Relaxed structures: HfO2

Biaxial strain was applied to HfO2 in the (100) plane. Positive strain is tensile. The atoms and the rest of the lattice relaxed, so that the only stress is the imposed one.

HfO2 (Pca21), relaxed in SCAN+rVV10 (VASP):
{"group": "Pca2_1", "cell": {"a": 5.202, "b": 4.983, "c": 5.014}, "sites": [["Hf", "4a", 0.0326, 0.2327, 0.9995], ["O", "4a", 0.132, 0.4294, 0.3615], ["O", "4a", 0.2319, 0.9603, 0.7503]]}

HfO2 (Pca21), -2% biaxial strain in the (100) plane, relaxed in r2SCAN (our DFT code):
{"group": "Pca2_1", "cell": {"a": 5.317, "b": 4.93, "c": 4.958}, "sites": [["Hf", "4a", 0.0342, 0.2309, 0.9964], ["O", "4a", 0.1277, 0.4226, 0.3701], ["O", "4a", 0.2352, 0.9553, 0.7449]]}

HfO2 (Pca21), -2% biaxial strain in the (100) plane, relaxed in PBEsol (our DFT code):
{"group": "Pca2_1", "cell": {"a": 5.302, "b": 4.917, "c": 4.941}, "sites": [["Hf", "4a", 0.0347, 0.2303, 0.995], ["O", "4a", 0.1264, 0.4205, 0.3715], ["O", "4a", 0.2368, 0.9537, 0.7448]]}

HfO2 (Pca21), -2% biaxial strain in the (100) plane, relaxed in SCAN+rVV10 (VASP):
{"group": "Pca2_1", "cell": {"a": 5.271, "b": 4.883, "c": 4.913}, "sites": [["Hf", "4a", 0.0338, 0.2307, 0.9953], ["O", "4a", 0.1265, 0.4214, 0.3715], ["O", "4a", 0.2353, 0.9545, 0.7445]]}

HfO2 (Pca21), -1% biaxial strain in the (100) plane, relaxed in r2SCAN (our DFT code):
{"group": "Pca2_1", "cell": {"a": 5.282, "b": 4.98, "c": 5.009}, "sites": [["Hf", "4a", 0.0333, 0.232, 0.9986], ["O", "4a", 0.1306, 0.4267, 0.3649], ["O", "4a", 0.2335, 0.9585, 0.7478]]}

HfO2 (Pca21), -1% biaxial strain in the (100) plane, relaxed in PBEsol (our DFT code):
{"group": "Pca2_1", "cell": {"a": 5.265, "b": 4.967, "c": 4.991}, "sites": [["Hf", "4a", 0.0338, 0.2314, 0.9973], ["O", "4a", 0.1294, 0.4248, 0.366], ["O", "4a", 0.2353, 0.9569, 0.748]]}

HfO2 (Pca21), -1% biaxial strain in the (100) plane, relaxed in SCAN+rVV10 (VASP):
{"group": "Pca2_1", "cell": {"a": 5.236, "b": 4.933, "c": 4.964}, "sites": [["Hf", "4a", 0.0333, 0.2318, 0.9979], ["O", "4a", 0.1295, 0.426, 0.3657], ["O", "4a", 0.2334, 0.9577, 0.7476]]}

HfO2 (Pca21), +1% biaxial strain in the (100) plane, relaxed in r2SCAN (our DFT code):
{"group": "Pca2_1", "cell": {"a": 5.212, "b": 5.081, "c": 5.11}, "sites": [["Hf", "4a", 0.0318, 0.2338, 0.0016], ["O", "4a", 0.1349, 0.4324, 0.3574], ["O", "4a", 0.2312, 0.9632, 0.7523]]}

HfO2 (Pca21), +1% biaxial strain in the (100) plane, relaxed in PBEsol (our DFT code):
{"group": "Pca2_1", "cell": {"a": 5.192, "b": 5.067, "c": 5.092}, "sites": [["Hf", "4a", 0.0321, 0.2334, 0.0005], ["O", "4a", 0.1342, 0.431, 0.3579], ["O", "4a", 0.2329, 0.962, 0.7529]]}

HfO2 (Pca21), +1% biaxial strain in the (100) plane, relaxed in SCAN+rVV10 (VASP):
{"group": "Pca2_1", "cell": {"a": 5.167, "b": 5.033, "c": 5.064}, "sites": [["Hf", "4a", 0.0319, 0.2335, 0.0005], ["O", "4a", 0.1337, 0.4316, 0.3585], ["O", "4a", 0.231, 0.9622, 0.7523]]}

HfO2 (Pca21), +2% biaxial strain in the (100) plane, relaxed in r2SCAN (our DFT code):
{"group": "Pca2_1", "cell": {"a": 5.178, "b": 5.131, "c": 5.161}, "sites": [["Hf", "4a", 0.0313, 0.2346, 0.0024], ["O", "4a", 0.1363, 0.434, 0.3551], ["O", "4a", 0.2307, 0.9648, 0.7538]]}

HfO2 (Pca21), +2% biaxial strain in the (100) plane, relaxed in PBEsol (our DFT code):
{"group": "Pca2_1", "cell": {"a": 5.158, "b": 5.118, "c": 5.142}, "sites": [["Hf", "4a", 0.0315, 0.2342, 0.0014], ["O", "4a", 0.1359, 0.4329, 0.3552], ["O", "4a", 0.2323, 0.9637, 0.7546]]}

HfO2 (Pca21), +2% biaxial strain in the (100) plane, relaxed in SCAN+rVV10 (VASP):
{"group": "Pca2_1", "cell": {"a": 5.133, "b": 5.083, "c": 5.114}, "sites": [["Hf", "4a", 0.0308, 0.2345, 0.002], ["O", "4a", 0.136, 0.4342, 0.3548], ["O", "4a", 0.2295, 0.9645, 0.7545]]}

HfO2 (Pca21), +2% biaxial strain in the (100) plane, other dimensions held, relaxed in r2SCAN (our DFT code):
{"group": "Pca2_1", "cell": {"a": 5.247, "b": 5.131, "c": 5.161}, "sites": [["Hf", "4a", 0.0319, 0.2351, 0.004], ["O", "4a", 0.1375, 0.4366, 0.3539], ["O", "4a", 0.2257, 0.9673, 0.7535]]}

HfO2 (Pca21), +2% biaxial strain in the (100) plane, other dimensions held, relaxed in PBEsol (our DFT code):
{"group": "Pca2_1", "cell": {"a": 5.228, "b": 5.118, "c": 5.142}, "sites": [["Hf", "4a", 0.032, 0.2346, 0.0026], ["O", "4a", 0.137, 0.435, 0.3543], ["O", "4a", 0.2283, 0.9656, 0.7544]]}

HfO2 (Pca21), +2% biaxial strain in the (100) plane, other dimensions held, relaxed in SCAN+rVV10 (VASP):
{"group": "Pca2_1", "cell": {"a": 5.202, "b": 5.083, "c": 5.114}, "sites": [["Hf", "4a", 0.0316, 0.2352, 0.0038], ["O", "4a", 0.1373, 0.4372, 0.3533], ["O", "4a", 0.2243, 0.9673, 0.7541]]}
